Computed properties of C6H6N2O2Se (P-1)

This crystal was derived from C6H6N2O2S (P-1) by replacing S by Se.

How was it computed?
Structure relaxed by r2SCAN+D3(BJ) in our DFT code. Also run on that structure: the hybrid HSE06+D3(BJ) (our DFT code).

Computing times, on virtual CPUs of a shared AMD EPYC server
Method | k-points | One run
r2SCAN+D3(BJ) (our DFT code) | 5×4×2 | 1.9 min on 1 CPU
r2SCAN+D3(BJ) (VASP) | 5×4×2 | not given
r2SCAN+rVV10 (our DFT code) | 5×4×2 | 57 s on 1 CPU
M05-2X (VASP) | 3×2×1 | not given
HSE06+D3(BJ) (our DFT code) | 4×3×2 | 74 s on 4 CPUs
One run is the wall time to compute the 34-atom cell from scratch, at fixed geometry with those k-points, plus any analysis of its bands, orbitals and charges, which differs between methods. Semilocal runs correct the energies, forces and stresses of HSE06+D3(BJ) (our DFT code) for a coarse k-mesh, and a single run's time leaves them out.

The formation energy's elemental references include diamond-cubic C. The HSE06+D3(BJ) k-mesh is coarse, which can put its gap about 0.05 eV off.

Where are the atoms?
data_C6H6N2O2Se
_symmetry_space_group_name_H-M 'P-1'
_symmetry_Int_Tables_number 2
_cell_length_a 4.883
_cell_length_b 5.79
_cell_length_c 12.856
_cell_angle_alpha 85.24
_cell_angle_beta 86.41
_cell_angle_gamma 83.86
loop_
_atom_site_label
_atom_site_fract_x
_atom_site_fract_y
_atom_site_fract_z
H1 0.1906 0.0034 0.8302
H2 0.0772 0.6686 0
H3 0.4785 0.7708 0.077
H4 0.0656 0.7406 0.5631
H5 0.7101 0.0899 0.5122
H6 0.2607 0.1954 0.2186
C1 0.2783 0.1596 0.7985
C2 0.5473 0.7188 0.1546
C3 0.4676 0.5149 0.2136
C4 0.5846 0.4731 0.3097
C5 0.2898 0.3604 0.1749
C6 0.5361 0.2877 0.3916
N1 0.1687 0.4192 0.0897
N2 0.7378 0.2249 0.4575
O1 0.0135 0.2505 0.0616
O2 0.3147 0.1966 0.4005
Se1 0.1896 0.2966 0.6683

What does the calculation predict?
Band gap (eV): r2SCAN+D3(BJ) gives 2.68, HSE06+D3(BJ) gives 3.40
Formation energy (eV/atom): r2SCAN+D3(BJ) gives −0.171
Volume per atom (Å³): r2SCAN+D3(BJ) gives 10.58

In r2SCAN+D3(BJ) the gap is indirect; the conduction edge is mainly C p and N p. M05-2X typically makes a semiconductor's gap 2.1 eV too wide. The hybrid M05-2X in the program VASP disagrees on the band gap, giving 6.13 eV. The machine-learned potential MACE-MPA-0+D3(BJ) has no result, as it relaxes the crystal to another structure.

What is known of its stability?
At 0 K, rVV10 in our DFT code finds no imaginary vibration at the zone centre.